Computed properties of Ba3TiMoO8 (R3m)

The starting structure is that of Ba3Nb2O8 (R-3m), with Nb replaced by equal parts of Ti and Mo in one ordered arrangement.

Method
We optimised the atoms and lattice with plane-wave PBEsol in GPAW, keeping the symmetry. We then ran the hybrid HSE06 (VASP) on the result. For comparison we relaxed it with the machine-learned potential PET-MAD-S 1.6.

Computing times, on virtual CPUs of a shared server
Method | k-points | One run
PBEsol (GPAW) | 6×6×6 | 4.1 min on 8 CPUs
HSE06 (VASP) | 3×3×3 | not given
PET-MAD-S 1.6 | n/a | under 1 s on 1 CPU
One run is the wall time to compute the 13-atom cell from scratch, at fixed geometry with those k-points, plus any analysis of its bands, orbitals and charges, which differs between methods.

Properties
Property | Method and value
Band gap (eV) | PBEsol gives 2.82, HSE06 gives 4.22
Formation energy (eV/atom) | PBEsol gives −2.816
Volume per atom (Å³) | PBEsol gives 16.49, PET-MAD-S 1.6 gives 16.85

In PBEsol the valence edge is mainly O p; the conduction edge is mainly Mo d and O p. mBJ in the program VASP has no result, as it failed a test of convergence.

Stability
At 0 K, PET-MAD-S 1.6 finds it unstable, with imaginary vibration at the zone centre (down to 98i cm⁻¹).

Structure
The crystal is trigonal (R3m). Its primitive cell in extended XYZ format, in Å:
13
Lattice="2.9502 5.1099 0 2.9502 -5.1099 0 -2.9502 -1.7033 -7.1104" pbc="T T T"
O 1.504 0.868 -2.159
O 0 -1.736 -2.159
O 1.446 -4.242 -2.159
O 1.47 -2.558 -4.916
O 2.95 0.006 -4.916
O 1.48 2.552 -4.916
O 0 0 -6.953
O 2.95 -1.703 -0.272
Ti 0 -3.407 -5.572
Mo 2.95 1.703 -1.59
Ba 2.95 -1.703 -6.899
Ba 2.95 -1.703 -2.878
Ba 0 0 -4.385

Ti has 4 O at 1.81 to 1.82 Å; Mo has 4 O at 1.75 to 1.76 Å.